Relaxed structures: NaSrHfNbO6

In NaSrHfNbO6, every Sr atom was replaced by Ca or Ba. Each began in the structure of NaSrHfNbO6, and the atoms and the lattice relaxed within its symmetry.

NaSrHfNbO6 (F-43m), unstable to distortion according to a learned potential, relaxed in r2SCAN (VASP):
{"group": "F-43m", "cell": {"a": 8.063}, "sites": [["Hf", "4a", 0, 0, 0], ["Na", "4d", 0.25, 0.25, 0.75], ["Nb", "4b", 0, 0, 0.5], ["O", "24f", 0, 0, 0.2546], ["Sr", "4c", 0.25, 0.25, 0.25]]}

NaCaHfNbO6 (F-43m), unstable to distortion according to a learned potential, relaxed in r2SCAN (VASP):
{"group": "F-43m", "cell": {"a": 8.022}, "sites": [["Ca", "4c", 0.25, 0.25, 0.25], ["Hf", "4a", 0, 0, 0], ["Na", "4d", 0.25, 0.25, 0.75], ["Nb", "4b", 0, 0, 0.5], ["O", "24f", 0, 0, 0.2545]]}

NaCaHfNbO6 (F-43m), held on the lattice of NaSrHfNbO6, relaxed in r2SCAN (VASP):
{"group": "F-43m", "cell": {"a": 8.063}, "sites": [["Ca", "4c", 0.25, 0.25, 0.25], ["Hf", "4a", 0, 0, 0], ["Na", "4d", 0.25, 0.25, 0.75], ["Nb", "4b", 0, 0, 0.5], ["O", "24f", 0, 0, 0.2546]]}

NaCaHfNbO6 (F-43m), held on the lattice of NaSrHfNbO6, relaxed in PBEsol (VASP):
{"group": "F-43m", "cell": {"a": 8.047}, "sites": [["Ca", "4c", 0.25, 0.25, 0.25], ["Hf", "4a", 0, 0, 0], ["Na", "4d", 0.25, 0.25, 0.75], ["Nb", "4b", 0, 0, 0.5], ["O", "24f", 0, 0, 0.2547]]}
